Computed properties of KHg2AlS4 (I222)

The starting structure is a calculated one from the Alexandria database (agm004774579).

The geometry is from HSE06 (our DFT code, 420 eV cutoff) under symmetry constraints. Single-point runs followed with the hybrid HSEsol+SOC (our DFT code). Values from r2SCAN (our DFT code) and the machine-learned potential PET-OMAD-S follow a separate relaxation.

Computing times, on virtual CPUs of a shared AMD EPYC server
Method | k-points | One run
HSE06 (our DFT code) | 5×5×5 | 53 s on 4 CPUs
HSE06 (VASP) | 3×3×3 | not given
r2SCAN (our DFT code) | 5×5×5 | 70 s on 1 CPU
r2SCAN+D3(BJ)-ATM (our DFT code) | 5×5×5 | 30 s on 1 CPU
HSEsol+SOC (our DFT code) | 3×3×3 | 4.7 min on 2 CPUs
PET-OMAD-S | n/a | under 1 s on 1 CPU
One run is the wall time to compute the 8-atom cell from scratch, at fixed geometry with those k-points, plus any analysis of its bands, orbitals and charges, which differs between methods. Semilocal runs correct the energies, forces and stresses of HSE06 (VASP) and HSEsol+SOC (our DFT code) for a coarse k-mesh, and a single run's time leaves them out.

The formation energy's elemental references include the S8 molecule. HSEsol is HSE06's screened hybrid on PBEsol in place of PBE.

The crystal is orthorhombic (I222). Its primitive cell in POSCAR format:
KHg2AlS4
1.0
-3.2073 3.7949 4.4174
3.2073 -3.7949 4.4174
3.2073 3.7949 -4.4174
Al S K Hg
1 4 1 2
Direct
0.5 0.5 0
0.53 0.5528 0.3775
0.1753 0.1525 0.6225
0.47 0.8475 0.0228
0.8247 0.4472 0.9772
0 0 0
0.6786 0.1786 0.5
0.3214 0.8214 0.5

K has 8 S at 3.38 to 3.63 Å; Al has 4 S at 2.27 Å.

At 0 K, PBEsol in our DFT code finds no imaginary vibration at the zone centre.

Property | HSE06 | r2SCAN | HSEsol+SOC | PET-OMAD-S
Band gap (eV) | 2.70 | 1.93 | 2.61 | n/a
Formation energy (eV/atom) | −0.832 | −0.881 | n/a | −0.736
Volume per atom (Å³) | 26.88 | 26.14 | n/a | 25.21
Bulk modulus (GPa) | n/a | n/a | n/a | 24
Harmonic-mean electron mass (m_e) | n/a | 0.296 | 0.293 | n/a
Harmonic-mean hole mass (m_e) | n/a | 1.40 | 1.43 | n/a

In HSE06 the gap is indirect; the conduction edge is mainly Hg s, S s and S p.